Crystal record: FePt2Ga (P4/mmm)

This crystal was modelled from FeNi2Ga (P4/mmm) by replacing Ni by Pt.

How was it computed?
Structure relaxed by PBEsol in the program VASP. Also run on that structure: the hybrid HSE06 (our DFT code).

Computing times, on virtual CPUs of a shared AMD EPYC server
Method | k-points | One run
PBEsol (VASP) | 10×10×10 | not given
MS-PBEl (VASP) | 10×10×10 | not given
r2SCAN (our DFT code) | 10×10×10 | 50 s on 1 CPU
HSE06 (our DFT code) | 8×8×8 | 29 s on 8 CPUs
PBEsol+DMFT (w2dynamics) | 16×16×16 | not given
One run is the wall time to compute the 4-atom cell from scratch, at fixed geometry with those k-points, plus any analysis of its bands, orbitals and charges, which differs between methods. DMFT's k-points and times are for primitive cells, which can have fewer atoms, and one run covers its bands and all the iterations of its loop.

The anisotropy is the energy with the spins across an axis, as a mean over such directions, less that with them along it. Here that axis is the crystal's main axis of symmetry. It is the spin-orbit part alone, with no dipolar or shape energy, for a perfectly ordered crystal at 0 K, from the magnetic force theorem on a finer k-mesh than the one listed (in the first method, 17×17×18). In tests on 17 metals, PBEsol gave the measured sign for 16, but came within a factor of two for only 10. HSE06 tends to make a metal's bands too wide and its moments too large, so a GGA is often nearer to measurement. Bulk FePt2Ga was computed with parallel spins. At its relaxed geometry under PBEsol, the lower of two antiparallel starts ends about 20 meV per magnetic atom higher, and no other order was tried.

Where are the atoms?
The crystal is tetragonal (P4/mmm). Its primitive cell in fractional coordinates:
a, b, c = 3.895, 3.895, 3.684 Å; α, β, γ = 90°, 90°, 90°
Fe 0 0 0
Pt 0 0.5 0.5
Pt 0.5 0 0.5
Ga 0.5 0.5 0

What does the calculation predict?
Formation energy (eV/atom): PBEsol gives −0.370
Spin moment per atom (μB): PBEsol gives 0.78, HSE06 gives 0.94
Volume per atom (Å³): PBEsol gives 13.97
Magnetocrystalline anisotropy (positive for an easy axis), in meV/atom: PBEsol gives 0.174

It has no band gap in PBEsol, and the states at the Fermi level are mainly Fe d and Pt d. It has none in HSE06 either. With levels on about a quarter more k-points along each axis than its usual fine mesh, PBEsol gives a magnetocrystalline anisotropy (positive for an easy axis) of 0.213 meV/atom. r2SCAN in our DFT code disagrees on the magnetocrystalline anisotropy (positive for an easy axis), giving −0.913 meV/atom. LDA in our DFT code disagrees on the magnetocrystalline anisotropy (positive for an easy axis), giving 0.533 meV/atom. Dynamical mean-field theory (PBEsol+DMFT in w2dynamics; U = 6.6 eV and J = 0.82 eV on Fe d) describes the paramagnet at 600 K. Such results depend on U and J. The paramagnet is a metal whose carriers scatter strongly off the large moments of Fe, so no mass enhancement is given. It has unscreened d moments of up to 2.6 μB.

What is known of its stability?
At 0 K, PBEsol finds no imaginary vibration at the zone centre.